Relaxed structures: NbSe2

In NbSe2, one Nb atom in 12 (site 3 of 3) was replaced by Zr, Cd or Hf. All runs used one cell of 36 atoms, in which the atoms and the lattice relaxed.

Zr substituting for Nb (site 3 of 3) in NbSe2 (P-6m2), 1 in 12, relaxed in r2SCAN+D3(BJ):
{"group": "P31m", "cell": {"a": 6.027, "c": 25.347}, "sites": [["Nb", "1a", 0, 0, 0.0003], ["Nb", "1a", 0, 0, 0.2482], ["Nb", "2b", "1/3", "2/3", 0.0005], ["Nb", "2b", "1/3", "2/3", 0.2482], ["Nb", "2b", "1/3", "2/3", 0.7522], ["Nb", "3c", 0, 0.3332, 0.4993], ["Se", "1a", 0, 0, 0.434], ["Se", "1a", 0, 0, 0.5647], ["Se", "2b", "1/3", "2/3", 0.434], ["Se", "2b", "1/3", "2/3", 0.5645], ["Se", "3c", 0, 0.3333, 0.0657], ["Se", "3c", 0, 0.3334, 0.9353], ["Se", "3c", 0, 0.6539, 0.6856], ["Se", "3c", 0, 0.6544, 0.8181], ["Se", "3c", 0, 0.6667, 0.3137], ["Se", "3c", 0, 0.6667, 0.1832], ["Zr", "1a", 0, 0, 0.7518]]}

Zr substituting for Nb (site 3 of 3) in NbSe2 (P-6m2), 1 in 12, relaxed in rVV10:
{"group": "P31m", "cell": {"a": 6.111, "c": 25.499}, "sites": [["Nb", "1a", 0, 0, 0.0002], ["Nb", "1a", 0, 0, 0.2482], ["Nb", "2b", "1/3", "2/3", 0.0004], ["Nb", "2b", "1/3", "2/3", 0.2482], ["Nb", "2b", "1/3", "2/3", 0.7522], ["Nb", "3c", 0, 0.3332, 0.4994], ["Se", "1a", 0, 0, 0.4332], ["Se", "1a", 0, 0, 0.5656], ["Se", "2b", "1/3", "2/3", 0.4332], ["Se", "2b", "1/3", "2/3", 0.5654], ["Se", "3c", 0, 0.3333, 0.0665], ["Se", "3c", 0, 0.3335, 0.9343], ["Se", "3c", 0, 0.6547, 0.6847], ["Se", "3c", 0, 0.6553, 0.8189], ["Se", "3c", 0, 0.6667, 0.3145], ["Se", "3c", 0, 0.6667, 0.1824], ["Zr", "1a", 0, 0, 0.7517]]}

Cd substituting for Nb (site 3 of 3) in NbSe2 (P-6m2), 1 in 12, relaxed in r2SCAN+D3(BJ):
{"group": "P31m", "cell": {"a": 6.046, "c": 25.365}, "sites": [["Cd", "1a", 0, 0, 0.737], ["Nb", "1a", 0, 0, 0.0007], ["Nb", "1a", 0, 0, 0.248], ["Nb", "2b", "1/3", "2/3", 0.0008], ["Nb", "2b", "1/3", "2/3", 0.248], ["Nb", "2b", "1/3", "2/3", 0.7576], ["Nb", "3c", 0, 0.3333, 0.4993], ["Se", "1a", 0, 0, 0.4342], ["Se", "1a", 0, 0, 0.5649], ["Se", "2b", "1/3", "2/3", 0.434], ["Se", "2b", "1/3", "2/3", 0.564], ["Se", "3c", 0, 0.3333, 0.0656], ["Se", "3c", 0, 0.3335, 0.9356], ["Se", "3c", 0, 0.6148, 0.6856], ["Se", "3c", 0, 0.6561, 0.8195], ["Se", "3c", 0, 0.6667, 0.1831], ["Se", "3c", 0, 0.6667, 0.3133]]}

Cd substituting for Nb (site 3 of 3) in NbSe2 (P-6m2), 1 in 12, relaxed in rVV10:
{"group": "P31m", "cell": {"a": 6.136, "c": 25.512}, "sites": [["Cd", "1a", 0, 0, 0.7317], ["Nb", "1a", 0, 0, 0.001], ["Nb", "1a", 0, 0, 0.248], ["Nb", "2b", "1/3", "2/3", 0.0011], ["Nb", "2b", "1/3", "2/3", 0.248], ["Nb", "2b", "1/3", "2/3", 0.7592], ["Nb", "3c", 0, 0.3331, 0.4992], ["Se", "1a", 0, 0, 0.4333], ["Se", "1a", 0, 0, 0.5656], ["Se", "2b", "1/3", "2/3", 0.433], ["Se", "2b", "1/3", "2/3", 0.5646], ["Se", "3c", 0, 0.3332, 0.0666], ["Se", "3c", 0, 0.3337, 0.935], ["Se", "3c", 0, 0.6079, 0.6851], ["Se", "3c", 0, 0.6602, 0.8206], ["Se", "3c", 0, 0.6666, 0.3141], ["Se", "3c", 0, 0.6667, 0.1823]]}

Hf substituting for Nb (site 3 of 3) in NbSe2 (P-6m2), 1 in 12, relaxed in r2SCAN+D3(BJ):
{"group": "P31m", "cell": {"a": 6.021, "c": 25.37}, "sites": [["Hf", "1a", 0, 0, 0.7517], ["Nb", "1a", 0, 0, 0.0004], ["Nb", "1a", 0, 0, 0.2482], ["Nb", "2b", "1/3", "2/3", 0.0006], ["Nb", "2b", "1/3", "2/3", 0.2482], ["Nb", "2b", "1/3", "2/3", 0.7522], ["Nb", "3c", 0, 0.3332, 0.4992], ["Se", "1a", 0, 0, 0.434], ["Se", "1a", 0, 0, 0.5646], ["Se", "2b", "1/3", "2/3", 0.434], ["Se", "2b", "1/3", "2/3", 0.5645], ["Se", "3c", 0, 0.3333, 0.0657], ["Se", "3c", 0, 0.3334, 0.9353], ["Se", "3c", 0, 0.6568, 0.6857], ["Se", "3c", 0, 0.6573, 0.8178], ["Se", "3c", 0, 0.6667, 0.3137], ["Se", "3c", 0, 0.6667, 0.1832]]}

Hf substituting for Nb (site 3 of 3) in NbSe2 (P-6m2), 1 in 12, relaxed in rVV10:
{"group": "P31m", "cell": {"a": 6.106, "c": 25.516}, "sites": [["Hf", "1a", 0, 0, 0.7515], ["Nb", "1a", 0, 0, 0.0003], ["Nb", "1a", 0, 0, 0.2482], ["Nb", "2b", "1/3", "2/3", 0.0005], ["Nb", "2b", "1/3", "2/3", 0.2482], ["Nb", "2b", "1/3", "2/3", 0.7522], ["Nb", "3c", 0, 0.3332, 0.4994], ["Se", "1a", 0, 0, 0.4332], ["Se", "1a", 0, 0, 0.5656], ["Se", "2b", "1/3", "2/3", 0.4332], ["Se", "2b", "1/3", "2/3", 0.5654], ["Se", "3c", 0, 0.3333, 0.0665], ["Se", "3c", 0, 0.3335, 0.9344], ["Se", "3c", 0, 0.6571, 0.6848], ["Se", "3c", 0, 0.6578, 0.8187], ["Se", "3c", 0, 0.6667, 0.3145], ["Se", "3c", 0, 0.6667, 0.1824]]}
